SeAs2O6F2 (P-3)

SeAs2O6F2 was derived from TeP2O6F2 (P-3) by replacing Te by Se, then replacing P by As.

VASP relaxed the cell in HSE06+D3, with PBE PAW potentials (O, F, As, Se), a 520 eV cutoff, Gaussian smearing of 0.02 eV, 25% exact exchange screened at 0.2 1/Å, and energies, forces and stresses corrected to twice the k-points along each axis by r2SCAN's change. A copy was also relaxed with r2SCAN+D3(BJ) (our DFT code) and the machine-learned potential SevenNet-l3i5+D3(BJ).

Computing times, on virtual CPUs of a shared Intel Xeon server
Method | k-points | One run
HSE06+D3 (VASP) | 3×3×2 | not given
r2SCAN+D3(BJ) (our DFT code) | 6×6×4 | 71 s on 1 CPU
LAK (VASP) | 6×6×4 | not given
RS-DDH (VASP) | 3×3×2 | not given
HSE06+BSE (VASP) | 6×6×4 | not given
SevenNet-l3i5+D3(BJ) | n/a | 1.1 s on 1 CPU
One run is the wall time to compute the 11-atom cell from scratch, at fixed geometry with those k-points, plus any analysis of its bands, orbitals and charges, which differs between methods. One run of RS-DDH (VASP) leaves out the run for its permittivity. Semilocal runs correct the energies, forces and stresses of HSE06+D3 (VASP) for a coarse k-mesh, and a single run's time leaves them out. The time of a method with +BSE in its name includes its semilocal bands and screening, but not the run whose gap it borrows.

HSE06+D3 (VASP): In tests on layered crystals, this functional mostly had a layer's own lattice within 1%, but put the layers 2 to 3% too far apart. The HSE06+D3 k-mesh is coarse, which can put its gap about 0.1 eV off.

Trigonal, P-3 (No. 147), with a = 5.117 Å, c = 7.009 Å
O 6g (0.0351, 0.3325, 0.168)
F 2d (1/3, 2/3, 0.469)
As 2d (1/3, 2/3, 0.227)
Se 1a (0, 0, 0)

As has 1 F at 1.70 and 3 O at 1.68 Å; Se has 6 O at 2.00 Å.

At 0 K, HSE06+D3 finds it unstable, with imaginary vibration at the zone centre (down to 85i cm⁻¹), though rVV10 in our DFT code finds no imaginary vibration at the zone centre.

Property | Method and value
Band gap (eV) | HSE06+D3 gives 3.88, r2SCAN+D3(BJ) gives 3.06
Formation energy (eV/atom) | r2SCAN+D3(BJ) gives −1.189, SevenNet-l3i5+D3(BJ) gives −1.075
Volume per atom (Å³) | HSE06+D3 gives 14.45, r2SCAN+D3(BJ) gives 14.00, SevenNet-l3i5+D3(BJ) gives 14.68
Bulk modulus (GPa) | SevenNet-l3i5+D3(BJ) gives 27
Harmonic-mean electron mass (m_e) | r2SCAN+D3(BJ) gives 0.743
Harmonic-mean hole mass (m_e) | r2SCAN+D3(BJ) gives 3.21

In HSE06+D3 the gap is nearly direct; the conduction edge is mainly Se p, O p and As s. Excitons were added by the Bethe-Salpeter equation (HSE06+BSE, in VASP), on r2SCAN bands moved rigidly to the gap of HSE06+D3. In tests, such excitons' binding energies lay 10 to 90% above those of published calculations. The ions are held still. In a polar crystal their screening weakens the real binding, at times severalfold if it is well under 1 eV. The equation's k-mesh and limited bands can put its refractive index 5% off, or 10% near the absorption edge. HSE06's gap is often 1 to 3 eV too narrow in a wide-gap crystal, and about 1 eV in a thin film, which puts the excitons too low by as much, and an index up to 15% too high. In HSE06+BSE, the lowest direct exciton's binding energy is 0.62 eV, the lowest bright exciton's energy is 3.29 eV and the mean refractive index at 589 nm is 2.17. The binding energy counts from the smallest direct gap, and that exciton is bright.